Relaxed structures: Cu2WS2Se2

Sheets with different numbers of (001) layers were taken from layered Cu2WS2Se2, stacked as in the bulk. Indices refer to the conventional cell of the ordered crystal (Cmm2). On the tetragonal axes of the simpler crystal in which S and Se aren't told apart, (001) is of the type {001}. Each sheet stands free in vacuum, and its atoms and in-plane lattice relaxed.

A sheet of Cu2WS2Se2 (Cmm2), 1 layer, relaxed in PBE+D3(BJ) (GPAW):
7
Lattice="5.4658 0.0049 0 -0.1932 5.4624 0 0 0 15.7253" pbc="T T F"
Se 1.325 1.374 6.493
Se 3.947 4.093 6.493
W 0 0 7.913
Cu 2.733 0.002 7.941
Cu -0.097 2.731 7.941
S 4.16 1.264 9.233
S 1.112 4.203 9.233

A sheet of Cu2WS2Se2 (Cmm2), 2 layers, relaxed in PBE+D3(BJ) (GPAW):
14
Lattice="5.4578 0.0016 0 -0.1962 5.4543 0 0 0 20.9357" pbc="T T F"
Se 1.33 1.379 6.473
Se 3.932 4.077 6.473
W 0 0 7.879
Cu 2.729 0.001 7.929
Cu -0.098 2.727 7.929
S 4.158 1.255 9.212
S 1.104 4.201 9.212
Se 1.321 1.37 11.726
Se 3.94 4.086 11.726
W 0 0 13.155
Cu 2.729 0.001 13.162
Cu -0.098 2.727 13.162
S 4.148 1.264 14.465
S 1.113 4.191 14.465
